Relaxed structures: Sr2Ir4InSb3

One point defect at a time was put into Sr2Ir4InSb3: Sb vacancy (5-fold site); Ir vacancy (site 3 of 3). The perfect cell has 40 atoms. Its lattice was held, and the atoms relaxed.

Sr2Ir4InSb3 (P-4m2), relaxed in r2SCAN:
{"group": "P-4m2", "cell": {"a": 4.458, "c": 11.016}, "sites": [["In", "1c", 0.5, 0.5, 0.5], ["Ir", "1a", 0, 0, 0], ["Ir", "1b", 0.5, 0.5, 0], ["Ir", "2g", 0, 0.5, 0.634], ["Sb", "1d", 0, 0, 0.5], ["Sb", "2g", 0, 0.5, 0.8677], ["Sr", "2g", 0, 0.5, 0.2503]]}

Sr2Ir4InSb3 (P-4m2), relaxed in PBEsol:
{"group": "P-4m2", "cell": {"a": 4.42, "c": 11.007}, "sites": [["In", "1c", 0.5, 0.5, 0.5], ["Ir", "1a", 0, 0, 0], ["Ir", "1b", 0.5, 0.5, 0], ["Ir", "2g", 0, 0.5, 0.6345], ["Sb", "1d", 0, 0, 0.5], ["Sb", "2g", 0, 0.5, 0.8673], ["Sr", "2g", 0, 0.5, 0.2507]]}

A neutral Sb vacancy (5-fold site) in Sr2Ir4InSb3 (P-4m2), 40-atom cell, relaxed in r2SCAN:
39
Lattice="0 8.9167 0 -8.9167 0 0 4.4583 4.4583 11.0156" pbc="T T T"
Ir -6.793 2.229 0.006
Ir -2.124 2.229 0.006
Ir -6.488 6.688 0
Ir -2.428 6.688 0
Sb -6.683 4.457 1.416
Sb -2.234 4.457 1.416
Sb -6.683 8.918 1.416
Sb -2.234 8.918 1.416
Sr -4.458 2.229 2.616
Sr 0 6.688 2.606
Sr 0 2.229 2.8
Sr -4.458 6.688 2.781
Ir -6.684 4.477 4.011
Ir -2.232 4.477 4.011
Ir -6.684 8.898 4.011
Ir -2.232 8.898 4.011
In -6.604 2.229 5.461
In -2.313 2.229 5.461
Sb -4.458 4.428 5.528
Sb 0 4.527 5.482
In -2.186 6.687 5.54
In 2.186 6.687 5.54
Sb 0 8.848 5.482
Sb -4.458 8.947 5.528
Ir 0 11.146 6.712
Ir -4.458 6.687 6.894
Ir 0 6.688 7.124
Ir -4.458 11.146 7.101
Sr -2.1 4.317 8.356
Sr 2.1 4.317 8.356
Sr -2.1 9.058 8.356
Sr 2.1 9.058 8.356
Sb -4.458 6.687 9.431
Sb -4.458 11.146 9.733
Sb 0 6.687 9.754
Ir -4.458 4.548 11.013
Ir -4.458 8.827 11.013
Ir 0 9.121 11.006
Ir 0 13.17 11.006

A neutral Sb vacancy (5-fold site) in Sr2Ir4InSb3 (P-4m2), 40-atom cell, relaxed in PBEsol:
39
Lattice="0 8.8407 0 -8.8407 0 0 4.4203 4.4203 11.0068" pbc="T T T"
Ir -6.74 2.21 0.003
Ir -2.101 2.21 0.003
Sb -6.621 4.423 1.417
Sb -2.219 4.423 1.417
Sb -6.621 8.838 1.417
Sb -2.219 8.838 1.417
Sr -4.42 2.21 2.616
Sr 0 6.631 2.595
Sr 0 2.21 2.788
Sr -4.42 6.631 2.78
Ir -6.637 4.428 4.003
Ir -2.204 4.428 4.003
Ir -6.637 8.833 4.003
Ir -2.204 8.833 4.003
In -6.571 2.21 5.483
In -2.27 2.21 5.483
Sb -4.42 4.384 5.512
Sb 0 4.469 5.496
In -2.163 6.631 5.523
In 2.163 6.631 5.523
Sb 0 8.792 5.496
Sb -4.42 8.877 5.512
Ir 0 11.051 6.816
Ir -4.42 6.631 6.878
Ir 0 6.631 7.115
Ir -4.42 11.051 7.099
Sr -2.091 4.292 8.353
Sr 2.091 4.292 8.353
Sr -2.091 8.969 8.353
Sr 2.091 8.969 8.353
Sb -4.42 6.631 9.407
Sb 0 6.631 9.745
Sb -4.42 11.051 9.724
Ir -4.42 4.514 11.002
Ir -4.42 8.747 11.002
Ir 0 9.068 10.972
Ir -1.988 11.051 10.981
Ir 1.988 11.051 10.981
Ir 0 13.034 10.972

A neutral Ir vacancy (site 3 of 3) in Sr2Ir4InSb3 (P-4m2), 40-atom cell, relaxed in r2SCAN:
39
Lattice="0 8.9167 0 -8.9167 0 0 4.4583 4.4583 11.0156" pbc="T T T"
Ir -6.697 6.688 0.007
Ir -2.22 6.688 0.007
Sb -6.678 4.461 1.461
Sb -2.239 4.461 1.461
Sb -6.678 8.914 1.461
Sb -2.239 8.914 1.461
Sr 0 2.229 2.71
Sr -4.458 2.229 2.791
Sr -4.458 6.688 2.751
Sr 0 6.688 2.77
Ir -6.699 4.425 4.035
Ir -2.218 4.425 4.035
Ir -6.699 8.95 4.035
Ir -2.218 8.95 4.035
Sb -4.458 4.45 5.48
Sb 0 4.434 5.515
In -6.68 6.688 5.473
In -2.237 6.688 5.473
Sb -4.458 8.925 5.48
Sb 0 8.941 5.515
In -2.134 11.146 5.61
In 2.134 11.146 5.61
Ir -4.458 6.687 6.978
Ir 0 6.687 6.955
Ir -4.458 11.146 6.954
Sr -2.245 4.481 8.263
Sr 2.245 4.481 8.263
Sr -2.245 8.894 8.263
Sr 2.245 8.894 8.263
Sb 0 6.687 9.541
Sb -4.458 11.146 9.532
Sb -4.458 6.687 9.566
Sb 0 11.146 9.574
Ir 0 4.463 11
Ir -2.22 6.688 11.008
Ir 2.22 6.688 11.008
Ir -4.458 8.929 11.005
Ir 0 8.912 11
Ir -4.458 13.362 11.005

A neutral Ir vacancy (site 3 of 3) in Sr2Ir4InSb3 (P-4m2), 40-atom cell, relaxed in PBEsol:
39
Lattice="0 8.8407 0 -8.8407 0 0 4.4203 4.4203 11.0068" pbc="T T T"
Sb -6.619 4.425 1.461
Sb -2.222 4.425 1.461
Sb -6.619 8.836 1.461
Sb -2.222 8.836 1.461
Sr 0 2.21 2.714
Sr -4.42 2.21 2.792
Sr -4.42 6.631 2.759
Sr 0 6.631 2.767
Ir -6.643 4.376 4.028
Ir -2.197 4.376 4.028
Ir -6.643 8.885 4.028
Ir -2.197 8.885 4.028
Sb -4.42 4.404 5.478
Sb 0 4.393 5.52
In -6.627 6.631 5.459
In -2.213 6.631 5.459
Sb -4.42 8.857 5.478
Sb 0 8.868 5.52
In -2.1 11.051 5.636
In 2.1 11.051 5.636
Ir -4.42 6.631 6.966
Ir 0 6.631 6.959
Ir -4.42 11.051 6.963
Sr -2.229 4.449 8.256
Sr 2.229 4.449 8.256
Sr -2.229 8.812 8.256
Sr 2.229 8.812 8.256
Sb -4.42 6.631 9.547
Sb 0 6.631 9.536
Sb -4.42 11.051 9.531
Sb 0 11.051 9.511
Ir 0 4.41 10.983
Ir -2.206 6.631 10.998
Ir 2.206 6.631 10.998
Ir -4.42 8.848 10.998
Ir 0 8.851 10.983
Ir -2.204 11.051 11.005
Ir 2.204 11.051 11.005
Ir -4.42 13.254 10.998
